Relaxed structures: NiAgAl3

In NiAgAl3, one Al atom in 15 (next to 4 Ag and 8 Al) was replaced by Zn, Ge or In. All runs used one cell of 25 atoms, in which the atoms and the lattice relaxed.

NiAgAl3 (I4mm), relaxed in r2SCAN (our DFT code):
{"group": "I4mm", "cell": {"a": 2.792, "c": 18.621}, "sites": [["Ag", "2a", 0, 0, 0.807], ["Al", "2a", 0, 0, 0.1927], ["Al", "2a", 0, 0, 0.4193], ["Al", "2a", 0, 0, 0.5814], ["Ni", "2a", 0, 0, 0.9996]]}

NiAgAl3 (I4mm), relaxed in PBEsol (our DFT code):
{"group": "I4mm", "cell": {"a": 2.795, "c": 18.49}, "sites": [["Ag", "2a", 0, 0, 0.8075], ["Al", "2a", 0, 0, 0.1947], ["Al", "2a", 0, 0, 0.4181], ["Al", "2a", 0, 0, 0.5811], ["Ni", "2a", 0, 0, 0.9987]]}

NiAgAl3 (I4mm), relaxed in SG4 (VASP):
{"group": "I4mm", "cell": {"a": 2.793, "c": 18.521}, "sites": [["Ag", "2a", 0, 0, 0.8073], ["Al", "2a", 0, 0, 0.1947], ["Al", "2a", 0, 0, 0.4179], ["Al", "2a", 0, 0, 0.5814], ["Ni", "2a", 0, 0, 0.9988]]}

NiAgAl3 (I4mm), relaxed in HSE06 (our DFT code):
{"group": "I4mm", "cell": {"a": 2.804, "c": 18.751}, "sites": [["Ag", "2a", 0, 0, 0.8079], ["Al", "2a", 0, 0, 0.1911], ["Al", "2a", 0, 0, 0.4208], ["Al", "2a", 0, 0, 0.5801], ["Ni", "2a", 0, 0, 0]]}

Zn substituting for Al (next to 4 Ag and 8 Al) in NiAgAl3 (I4mm), 1 in 15, relaxed in r2SCAN (our DFT code):
{"group": "I4", "cell": {"a": 6.239, "c": 18.524}, "sites": [["Ag", "2a", 0, 0, 0.8076], ["Ag", "8c", 0.0997, 0.7001, 0.3061], ["Al", "2a", 0, 0, 0.4188], ["Al", "2a", 0, 0, 0.5829], ["Al", "8c", 0.0996, 0.6998, 0.0821], ["Al", "8c", 0.1002, 0.6994, 0.9195], ["Al", "8c", 0.1034, 0.6988, 0.6926], ["Ni", "2a", 0, 0, 0.9996], ["Ni", "8c", 0.0998, 0.7005, 0.5005], ["Zn", "2a", 0, 0, 0.1883]]}

Zn substituting for Al (next to 4 Ag and 8 Al) in NiAgAl3 (I4mm), 1 in 15, relaxed in PBEsol (our DFT code):
{"group": "I4", "cell": {"a": 6.283, "c": 18.156}, "sites": [["Ag", "2a", 0, 0, 0.8082], ["Ag", "8c", 0.0996, 0.7002, 0.3068], ["Al", "2a", 0, 0, 0.4179], ["Al", "2a", 0, 0, 0.5825], ["Al", "8c", 0.0995, 0.7, 0.0817], ["Al", "8c", 0.1001, 0.6993, 0.9182], ["Al", "8c", 0.1035, 0.6991, 0.6947], ["Ni", "2a", 0, 0, 0.9983], ["Ni", "8c", 0.1, 0.7004, 0.4993], ["Zn", "2a", 0, 0, 0.1903]]}

Zn substituting for Al (next to 4 Ag and 8 Al) in NiAgAl3 (I4mm), 1 in 15, relaxed in SG4 (VASP):
{"group": "I4", "cell": {"a": 6.252, "c": 18.338}, "sites": [["Ag", "2a", 0, 0, 0.8079], ["Ag", "8c", 0.0996, 0.7002, 0.3064], ["Al", "2a", 0, 0, 0.4176], ["Al", "2a", 0, 0, 0.5829], ["Al", "8c", 0.0994, 0.7001, 0.0821], ["Al", "8c", 0.1002, 0.6992, 0.918], ["Al", "8c", 0.1037, 0.6989, 0.6944], ["Ni", "2a", 0, 0, 0.9985], ["Ni", "8c", 0.0999, 0.7004, 0.4997], ["Zn", "2a", 0, 0, 0.1904]]}

Zn substituting for Al (next to 4 Ag and 8 Al) in NiAgAl3 (I4mm), 1 in 15, relaxed in HSE06 (our DFT code):
{"group": "I4", "cell": {"a": 6.27, "c": 18.614}, "sites": [["Ag", "2a", 0, 0, 0.8088], ["Ag", "8c", 0.0998, 0.7, 0.3067], ["Al", "2a", 0, 0, 0.4201], ["Al", "2a", 0, 0, 0.5815], ["Al", "8c", 0.0996, 0.6998, 0.081], ["Al", "8c", 0.1004, 0.6993, 0.9207], ["Al", "8c", 0.1017, 0.6993, 0.6915], ["Ni", "2a", 0, 0, 0.9995], ["Ni", "8c", 0.0997, 0.7003, 0.5006], ["Zn", "2a", 0, 0, 0.1886]]}

Ge substituting for Al (next to 4 Ag and 8 Al) in NiAgAl3 (I4mm), 1 in 15, relaxed in r2SCAN (our DFT code):
{"group": "I4", "cell": {"a": 6.232, "c": 18.865}, "sites": [["Ag", "2a", 0, 0, 0.8051], ["Ag", "8c", 0.1023, 0.6982, 0.3103], ["Al", "2a", 0, 0, 0.419], ["Al", "2a", 0, 0, 0.5805], ["Al", "8c", 0.0972, 0.6987, 0.6926], ["Al", "8c", 0.0994, 0.7012, 0.92], ["Al", "8c", 0.1022, 0.697, 0.0797], ["Ge", "2a", 0, 0, 0.1864], ["Ni", "2a", 0, 0, 0.0014], ["Ni", "8c", 0.1005, 0.7002, 0.4993]]}

Ge substituting for Al (next to 4 Ag and 8 Al) in NiAgAl3 (I4mm), 1 in 15, relaxed in PBEsol (our DFT code):
{"group": "I4", "cell": {"a": 6.243, "c": 18.655}, "sites": [["Ag", "2a", 0, 0, 0.8056], ["Ag", "8c", 0.1019, 0.6984, 0.3102], ["Al", "2a", 0, 0, 0.4178], ["Al", "2a", 0, 0, 0.5801], ["Al", "8c", 0.0977, 0.6987, 0.6949], ["Al", "8c", 0.0992, 0.7014, 0.9186], ["Al", "8c", 0.1023, 0.6972, 0.0796], ["Ge", "2a", 0, 0, 0.19], ["Ni", "2a", 0, 0, 0.0007], ["Ni", "8c", 0.1003, 0.7, 0.4981]]}

Ge substituting for Al (next to 4 Ag and 8 Al) in NiAgAl3 (I4mm), 1 in 15, relaxed in SG4 (VASP):
{"group": "I4", "cell": {"a": 6.24, "c": 18.66}, "sites": [["Ag", "2a", 0, 0, 0.8056], ["Ag", "8c", 0.1018, 0.6984, 0.3098], ["Al", "2a", 0, 0, 0.4176], ["Al", "2a", 0, 0, 0.5804], ["Al", "8c", 0.0983, 0.6986, 0.6948], ["Al", "8c", 0.0992, 0.7014, 0.9183], ["Al", "8c", 0.1022, 0.6974, 0.08], ["Ge", "2a", 0, 0, 0.1904], ["Ni", "2a", 0, 0, 0.0008], ["Ni", "8c", 0.1003, 0.7, 0.4982]]}

Ge substituting for Al (next to 4 Ag and 8 Al) in NiAgAl3 (I4mm), 1 in 15, relaxed in HSE06 (our DFT code):
{"group": "I4", "cell": {"a": 6.252, "c": 19.034}, "sites": [["Ag", "2a", 0, 0, 0.8064], ["Ag", "8c", 0.1023, 0.6985, 0.3114], ["Al", "2a", 0, 0, 0.4204], ["Al", "2a", 0, 0, 0.5789], ["Al", "8c", 0.096, 0.6988, 0.6914], ["Al", "8c", 0.0991, 0.7013, 0.9213], ["Al", "8c", 0.1023, 0.6968, 0.0783], ["Ge", "2a", 0, 0, 0.1846], ["Ni", "2a", 0, 0, 0.0021], ["Ni", "8c", 0.101, 0.7002, 0.4995]]}

In substituting for Al (next to 4 Ag and 8 Al) in NiAgAl3 (I4mm), 1 in 15, relaxed in r2SCAN (our DFT code):
{"group": "I4", "cell": {"a": 6.281, "c": 18.87}, "sites": [["Ag", "2a", 0, 0, 0.8034], ["Ag", "8c", 0.1028, 0.6967, 0.3125], ["Al", "2a", 0, 0, 0.4201], ["Al", "2a", 0, 0, 0.5784], ["Al", "8c", 0.0834, 0.7018, 0.6909], ["Al", "8c", 0.0994, 0.7023, 0.9201], ["Al", "8c", 0.1025, 0.6969, 0.0783], ["In", "2a", 0, 0, 0.1953], ["Ni", "2a", 0, 0, 0.0012], ["Ni", "8c", 0.1, 0.6993, 0.4985]]}

In substituting for Al (next to 4 Ag and 8 Al) in NiAgAl3 (I4mm), 1 in 15, relaxed in PBEsol (our DFT code):
{"group": "I4", "cell": {"a": 6.289, "c": 18.68}, "sites": [["Ag", "2a", 0, 0, 0.8049], ["Ag", "8c", 0.1025, 0.6969, 0.3123], ["Al", "2a", 0, 0, 0.4188], ["Al", "2a", 0, 0, 0.5785], ["Al", "8c", 0.084, 0.7015, 0.6937], ["Al", "8c", 0.0994, 0.7022, 0.9188], ["Al", "8c", 0.1025, 0.6966, 0.0781], ["In", "2a", 0, 0, 0.1961], ["Ni", "2a", 0, 0, 0.0002], ["Ni", "8c", 0.1002, 0.6995, 0.4975]]}

In substituting for Al (next to 4 Ag and 8 Al) in NiAgAl3 (I4mm), 1 in 15, relaxed in SG4 (VASP):
{"group": "I4", "cell": {"a": 6.283, "c": 18.706}, "sites": [["Ag", "2a", 0, 0, 0.8052], ["Ag", "8c", 0.1023, 0.697, 0.3118], ["Al", "2a", 0, 0, 0.4186], ["Al", "2a", 0, 0, 0.579], ["Al", "8c", 0.0843, 0.7015, 0.6937], ["Al", "8c", 0.0994, 0.702, 0.9186], ["Al", "8c", 0.1023, 0.6966, 0.0784], ["In", "2a", 0, 0, 0.1959], ["Ni", "2a", 0, 0, 0.0002], ["Ni", "8c", 0.1002, 0.6996, 0.4977]]}

In substituting for Al (next to 4 Ag and 8 Al) in NiAgAl3 (I4mm), 1 in 15, relaxed in HSE06 (our DFT code):
{"group": "I4", "cell": {"a": 6.304, "c": 19.059}, "sites": [["Ag", "2a", 0, 0, 0.8031], ["Ag", "8c", 0.1031, 0.697, 0.3144], ["Al", "2a", 0, 0, 0.422], ["Al", "2a", 0, 0, 0.5762], ["Al", "8c", 0.0825, 0.7019, 0.6891], ["Al", "8c", 0.0994, 0.7029, 0.9216], ["Al", "8c", 0.1027, 0.6973, 0.0767], ["In", "2a", 0, 0, 0.1949], ["Ni", "2a", 0, 0, 0.0019], ["Ni", "8c", 0.0997, 0.6988, 0.4987]]}
